Relaxed structures: MgY2

Films of MgY2 with (001) faces were cut to different thicknesses. Each has the bulk's composition, and bare surfaces. Indices refer to the conventional cell of the ordered crystal (Cmcm). The in-plane lattice was held at the bulk's, and all atoms relaxed.

MgY2 (Cmcm), relaxed in r2SCAN:
{"group": "Cmcm", "cell": {"a": 3.765, "b": 17.176, "c": 5.472}, "sites": [["Mg", "4c", 0, 0.4309, 0.75], ["Y", "4c", 0, 0.0882, 0.75], ["Y", "4c", 0, 0.2273, 0.25]]}

MgY2 (Cmcm), relaxed in PBEsol:
{"group": "Cmcm", "cell": {"a": 3.667, "b": 16.997, "c": 5.409}, "sites": [["Mg", "4c", 0, 0.433, 0.75], ["Y", "4c", 0, 0.0912, 0.75], ["Y", "4c", 0, 0.2269, 0.25]]}

MgY2 (Cmcm), relaxed in r2SCAN+D3(BJ)-ATM:
{"group": "Cmcm", "cell": {"a": 3.747, "b": 17.086, "c": 5.442}, "sites": [["Mg", "4c", 0, 0.4309, 0.75], ["Y", "4c", 0, 0.0881, 0.75], ["Y", "4c", 0, 0.2273, 0.25]]}

The (001) surface of MgY2 (Cmcm), 5.4 Å film, relaxed in r2SCAN:
6
Lattice="8.7913 -0.0296 0 -0.7942 3.6812 0 0 0 15.7045" pbc="T T F"
Mg 0.781 2.095 6.016
Y 4.079 0.88 6.466
Y 6.559 3.341 7.135
Y 1.438 0.31 8.569
Y 3.918 2.772 9.238
Mg 7.216 1.557 9.688

The (001) surface of MgY2 (Cmcm), 5.4 Å film, relaxed in PBEsol:
6
Lattice="8.694 0.0002 0 -0.7733 3.5841 0 0 0 15.7045" pbc="T T F"
Mg 0.771 2.042 5.989
Y 4.054 0.875 6.471
Y 6.486 3.275 7.175
Y 1.435 0.31 8.53
Y 3.867 2.71 9.233
Mg 7.15 1.543 9.716

The (001) surface of MgY2 (Cmcm), 5.4 Å film, relaxed in r2SCAN+D3(BJ)-ATM:
6
Lattice="8.7459 -0.0297 0 -0.7902 3.6628 0 0 0 15.7045" pbc="T T F"
Mg 0.772 2.083 6.007
Y 4.058 0.876 6.462
Y 6.527 3.325 7.14
Y 1.429 0.308 8.565
Y 3.898 2.758 9.243
Mg 7.184 1.55 9.698

The (001) surface of MgY2 (Cmcm), 8.1 Å film, relaxed in r2SCAN:
9
Lattice="8.7913 -0.0296 0 -0.7942 3.6812 0 0 0 18.409" pbc="T T F"
Y 3.867 0.834 6.471
Mg 0.763 2.091 6.526
Y 6.494 3.327 6.598
Y 1.43 0.308 9.205
Mg 7.189 1.551 9.205
Y 4.126 2.816 9.205
Y 6.494 3.327 11.811
Y 3.867 0.834 11.938
Mg 0.763 2.091 11.883

The (001) surface of MgY2 (Cmcm), 8.1 Å film, relaxed in PBEsol:
9
Lattice="8.694 0.0002 0 -0.7733 3.5841 0 0 0 18.409" pbc="T T F"
Y 3.836 0.828 6.5
Mg 0.741 2.035 6.534
Y 6.392 3.254 6.61
Y 1.475 0.318 9.205
Mg 7.151 1.543 9.205
Y 4.1 2.76 9.205
Y 6.392 3.254 11.799
Y 3.836 0.828 11.909
Mg 0.741 2.035 11.875

The (001) surface of MgY2 (Cmcm), 8.1 Å film, relaxed in r2SCAN+D3(BJ)-ATM:
9
Lattice="8.7459 -0.0297 0 -0.7902 3.6628 0 0 0 18.409" pbc="T T F"
Y 3.85 0.831 6.468
Mg 0.761 2.081 6.533
Y 6.46 3.31 6.599
Y 1.421 0.307 9.205
Mg 7.149 1.542 9.205
Y 4.1 2.801 9.205
Y 6.46 3.31 11.81
Y 3.85 0.831 11.941
Mg 0.761 2.081 11.876

The (001) surface of MgY2 (Cmcm), 10.8 Å film, relaxed in r2SCAN:
12
Lattice="8.7913 -0.0296 0 -0.7942 3.6812 0 0 0 21.1135" pbc="T T F"
Y 4.078 0.88 6.399
Mg 0.951 2.131 6.371
Y 6.641 3.359 6.722
Y 1.514 0.327 9.033
Y 4.185 2.829 9.177
Mg 7.25 1.564 9.369
Mg 0.747 2.087 11.745
Y 3.812 0.822 11.937
Y 6.483 3.325 12.081
Y 1.356 0.293 14.392
Mg 7.046 1.52 14.743
Y 3.919 2.772 14.715

The (001) surface of MgY2 (Cmcm), 10.8 Å film, relaxed in PBEsol:
12
Lattice="8.694 0.0002 0 -0.7733 3.5841 0 0 0 21.1135" pbc="T T F"
Mg 1.032 2.098 6.26
Y 4.156 0.897 6.441
Y 6.658 3.312 6.859
Y 1.582 0.341 8.928
Y 4.18 2.777 9.205
Mg 7.205 1.554 9.47
Mg 0.716 2.03 11.643
Y 3.741 0.807 11.909
Y 6.339 3.243 12.186
Y 1.263 0.272 14.254
Y 3.765 2.688 14.672
Mg 6.888 1.486 14.854

The (001) surface of MgY2 (Cmcm), 10.8 Å film, relaxed in r2SCAN+D3(BJ)-ATM:
12
Lattice="8.7459 -0.0297 0 -0.7902 3.6628 0 0 0 21.1135" pbc="T T F"
Y 4.053 0.874 6.407
Mg 0.944 2.12 6.385
Y 6.608 3.342 6.727
Y 1.504 0.325 9.044
Y 4.164 2.815 9.183
Mg 7.212 1.556 9.371
Mg 0.743 2.077 11.743
Y 3.792 0.818 11.931
Y 6.451 3.309 12.069
Y 1.348 0.291 14.386
Mg 7.012 1.513 14.728
Y 3.903 2.759 14.707

The (001) surface of MgY2 (Cmcm), 13.5 Å film, relaxed in r2SCAN:
15
Lattice="8.7913 -0.0296 0 -0.7942 3.6812 0 0 0 23.8181" pbc="T T F"
Y 3.928 0.847 6.387
Mg 0.821 2.103 6.451
Y 6.526 3.334 6.624
Y 1.438 0.31 9.119
Y 4.119 2.815 9.143
Mg 7.191 1.551 9.246
Y 3.765 0.812 11.909
Mg 0.707 2.079 11.909
Y 6.466 3.321 11.909
Mg 7.191 1.551 14.572
Y 1.438 0.31 14.699
Y 4.119 2.815 14.675
Y 6.526 3.334 17.194
Y 3.928 0.847 17.431
Mg 0.821 2.103 17.367

The (001) surface of MgY2 (Cmcm), 13.5 Å film, relaxed in PBEsol:
15
Lattice="8.694 0.0002 0 -0.7733 3.5841 0 0 0 23.8181" pbc="T T F"
Y 3.899 0.841 6.459
Mg 0.804 2.049 6.475
Y 6.432 3.263 6.677
Y 1.469 0.317 9.134
Y 4.091 2.758 9.185
Mg 7.147 1.542 9.274
Y 3.715 0.802 11.909
Mg 0.675 2.021 11.909
Y 6.356 3.247 11.909
Mg 7.147 1.542 14.544
Y 4.091 2.758 14.633
Y 1.469 0.317 14.684
Y 6.432 3.263 17.141
Mg 0.804 2.049 17.343
Y 3.899 0.841 17.359

The (001) surface of MgY2 (Cmcm), 13.5 Å film, relaxed in r2SCAN+D3(BJ)-ATM:
15
Lattice="8.7459 -0.0297 0 -0.7902 3.6628 0 0 0 23.8181" pbc="T T F"
Y 3.907 0.843 6.401
Mg 0.818 2.093 6.476
Y 6.492 3.317 6.636
Y 1.429 0.308 9.139
Y 4.097 2.801 9.155
Mg 7.152 1.543 9.255
Y 3.747 0.808 11.909
Mg 0.704 2.069 11.909
Y 6.435 3.305 11.909
Mg 7.152 1.543 14.563
Y 1.429 0.308 14.679
Y 4.097 2.801 14.663
Y 6.492 3.317 17.182
Mg 0.818 2.093 17.342
Y 3.907 0.843 17.417
